Relaxed structures: Mg2BiN

Films of Mg2BiN with (11-20) faces were cut to different thicknesses. Each has the bulk's composition, and bare surfaces. Indices refer to the conventional cell of the ordered crystal (R-3m). The in-plane lattice was held at the bulk's, and all atoms relaxed.

The (11-20) surface of Mg2BiN (R-3m), 4.9 Å film, relaxed in r2SCAN (VASP):
12
Lattice="7.6485 -0.0052 0 -1.4242 5.5441 0 0 0 16.2961" pbc="T T F"
N 3.824 -0.003 6.644
Bi -0.712 2.772 6.582
Mg 2.384 1.365 6.679
Mg 3.84 4.174 6.679
Bi 0 0 8.148
Mg 4.623 1.228 8.148
N 3.112 2.769 8.148
Mg 1.601 4.311 8.148
Mg 2.384 1.365 9.617
Mg 3.84 4.174 9.617
N 3.824 -0.003 9.652
Bi -0.712 2.772 9.714

The (11-20) surface of Mg2BiN (R-3m), 4.9 Å film, relaxed in PBEsol (VASP):
12
Lattice="7.6482 0 0 -1.4204 5.5294 0 0 0 16.2961" pbc="T T F"
N 3.824 0 6.634
Bi -0.71 2.765 6.594
Mg 2.377 1.371 6.671
Mg 3.851 4.158 6.671
Bi 0 0 8.148
Mg 4.629 1.229 8.148
N 3.114 2.765 8.148
Mg 1.599 4.3 8.148
Mg 2.377 1.371 9.625
Mg 3.851 4.158 9.625
N 3.824 0 9.663
Bi -0.71 2.765 9.703

The (11-20) surface of Mg2BiN (R-3m), 6.6 Å film, relaxed in r2SCAN (VASP):
16
Lattice="7.6485 -0.0052 0 -1.4242 5.5441 0 0 0 17.9441" pbc="T T F"
Bi -0.712 2.772 6.527
N 3.824 -0.003 6.702
Mg 2.401 1.383 6.69
Mg 3.824 4.155 6.69
Bi 0 0 8.046
Mg 4.588 1.225 8.138
N 3.112 2.769 8.087
Mg 1.636 4.314 8.138
Mg 2.348 1.541 9.806
Mg 3.876 3.997 9.806
N 3.824 -0.003 9.857
Bi -0.712 2.772 9.898
N 3.112 2.769 11.242
Mg 4.536 1.383 11.254
Mg 1.688 4.156 11.254
Bi 0 0 11.417

The (11-20) surface of Mg2BiN (R-3m), 6.6 Å film, relaxed in PBEsol (VASP):
16
Lattice="7.6482 0 0 -1.4204 5.5294 0 0 0 17.9441" pbc="T T F"
Bi -0.71 2.765 6.562
N 3.824 0 6.687
Mg 2.392 1.389 6.682
Mg 3.836 4.141 6.682
Bi 0 0 8.068
Mg 4.596 1.224 8.142
N 3.114 2.765 8.091
Mg 1.632 4.305 8.142
Mg 2.342 1.54 9.802
Mg 3.886 3.989 9.802
N 3.824 0 9.853
Bi -0.71 2.765 9.876
Mg 4.546 1.376 11.262
N 3.114 2.765 11.257
Mg 1.682 4.153 11.262
Bi 0 0 11.382

The (11-20) surface of Mg2BiN (R-3m), 8.2 Å film, relaxed in r2SCAN (VASP):
20
Lattice="7.6485 -0.0052 0 -1.4242 5.5441 0 0 0 19.5921" pbc="T T F"
Bi -0.712 2.772 6.354
N 3.824 -0.003 6.693
Mg 2.392 1.382 6.694
Mg 3.832 4.157 6.694
Bi 0 0 7.948
N 3.112 2.769 8.139
Mg 4.604 1.205 8.158
Mg 1.62 4.334 8.158
N 3.824 -0.003 9.796
Mg 2.403 1.571 9.796
Bi -0.712 2.772 9.796
Mg 3.821 3.968 9.796
Mg 4.604 1.205 11.434
Mg 1.62 4.334 11.434
N 3.112 2.769 11.453
Bi 0 0 11.644
N 3.824 -0.003 12.899
Mg 2.392 1.382 12.898
Mg 3.832 4.157 12.898
Bi -0.712 2.772 13.238

The (11-20) surface of Mg2BiN (R-3m), 8.2 Å film, relaxed in PBEsol (VASP):
20
Lattice="7.6482 0 0 -1.4204 5.5294 0 0 0 19.5921" pbc="T T F"
Bi -0.71 2.765 6.41
N 3.824 0 6.68
Mg 2.384 1.387 6.688
Mg 3.844 4.143 6.688
Bi 0 0 8.007
N 3.114 2.765 8.139
Mg 4.609 1.208 8.161
Mg 1.619 4.322 8.161
N 3.824 0 9.796
Mg 2.39 1.567 9.796
Bi -0.71 2.765 9.796
Mg 3.838 3.962 9.796
Mg 4.609 1.208 11.432
Mg 1.619 4.322 11.432
N 3.114 2.765 11.453
Bi 0 0 11.585
N 3.824 0 12.912
Mg 2.384 1.387 12.905
Mg 3.844 4.143 12.905
Bi -0.71 2.765 13.182

The (11-20) surface of Mg2BiN (R-3m), 9.9 Å film, relaxed in r2SCAN (VASP):
24
Lattice="7.6485 -0.0052 0 -1.4242 5.5441 0 0 0 21.2402" pbc="T T F"
Bi -0.712 2.772 6.349
N 3.824 -0.003 6.711
Mg 2.393 1.376 6.699
Mg 3.831 4.163 6.699
Bi 0 0 7.92
N 3.112 2.769 8.125
Mg 4.592 1.2 8.175
Mg 1.632 4.339 8.175
Bi -0.712 2.772 9.477
Mg 2.387 1.588 9.792
Mg 3.837 3.951 9.792
N 3.824 -0.003 9.853
Mg 4.549 1.179 11.448
N 3.112 2.769 11.387
Mg 1.675 4.36 11.448
Bi 0 0 11.763
N 3.824 -0.003 13.115
Mg 2.344 1.567 13.065
Mg 3.88 3.972 13.065
Bi -0.712 2.772 13.32
Mg 4.543 1.39 14.541
N 3.112 2.769 14.529
Mg 1.681 4.148 14.541
Bi 0 0 14.891

The (11-20) surface of Mg2BiN (R-3m), 9.9 Å film, relaxed in PBEsol (VASP):
24
Lattice="7.6482 0 0 -1.4204 5.5294 0 0 0 21.2402" pbc="T T F"
Bi -0.71 2.765 6.48
N 3.824 0 6.706
Mg 2.384 1.379 6.706
Mg 3.844 4.151 6.706
Bi 0 0 7.944
N 3.114 2.765 8.133
Mg 4.606 1.203 8.188
Mg 1.622 4.326 8.188
Bi -0.71 2.765 9.679
N 3.824 0 9.847
Mg 2.372 1.577 9.803
Mg 3.856 3.952 9.803
Mg 4.566 1.188 11.437
N 3.114 2.765 11.393
Mg 1.662 4.342 11.437
Bi 0 0 11.561
N 3.824 0 13.107
Mg 2.332 1.561 13.052
Mg 3.896 3.968 13.052
Bi -0.71 2.765 13.296
Mg 4.554 1.386 14.534
N 3.114 2.765 14.534
Mg 1.674 4.143 14.534
Bi 0 0 14.76
